Relaxed structures: WGeSi

One point defect at a time was put into WGeSi: Si vacancy; W vacancy; Ge-on-W antisite. The perfect cell has 27 atoms. Its lattice was held, and the atoms relaxed.

A neutral Si vacancy in WGeSi (I4mm), 27-atom cell, relaxed in PBEsol (VASP):
{"group": "I4mm", "cell": {"a": 9.767, "c": 8.005}, "sites": [["Ge", "2a", 0, 0, 0.695], ["Ge", "8c", 0.1582, 0.1582, 0.1624], ["Ge", "8d", 0, 0.3344, 0.6656], ["Si", "8c", 0.1661, 0.1661, 0.5], ["Si", "8d", 0, 0.3271, 0.9941], ["W", "2a", 0, 0, 0.3528], ["W", "8c", 0.1736, 0.1736, 0.8312], ["W", "8d", 0, 0.3349, 0.3358]]}

A neutral W vacancy in WGeSi (I4mm), 27-atom cell, relaxed in PBEsol (VASP):
{"group": "I4mm", "cell": {"a": 9.767, "c": 8.005}, "sites": [["Ge", "2a", 0, 0, 0.3233], ["Ge", "8c", 0.1608, 0.1608, 0.8408], ["Ge", "8d", 0, 0.3325, 0.3338], ["Si", "2a", 0, 0, 0.6509], ["Si", "8c", 0.1696, 0.1696, 0.161], ["Si", "8d", 0, 0.3321, 0.6643], ["W", "8c", 0.1654, 0.1654, 0.5027], ["W", "8d", 0, 0.3347, 0.0031]]}

A neutral Ge-on-W antisite in WGeSi (I4mm), 27-atom cell, relaxed in PBEsol (VASP):
{"group": "I4mm", "cell": {"a": 9.767, "c": 8.005}, "sites": [["Ge", "2a", 0, 0, 0.334], ["Ge", "2a", 0, 0, 0.9973], ["Ge", "8c", 0.1711, 0.1711, 0.8339], ["Ge", "8d", 0, 0.3329, 0.3343], ["Si", "2a", 0, 0, 0.6542], ["Si", "8c", 0.1717, 0.1717, 0.1642], ["Si", "8d", 0, 0.3325, 0.664], ["W", "8c", 0.1659, 0.1659, 0.5036], ["W", "8d", 0, 0.3353, 0.0037]]}
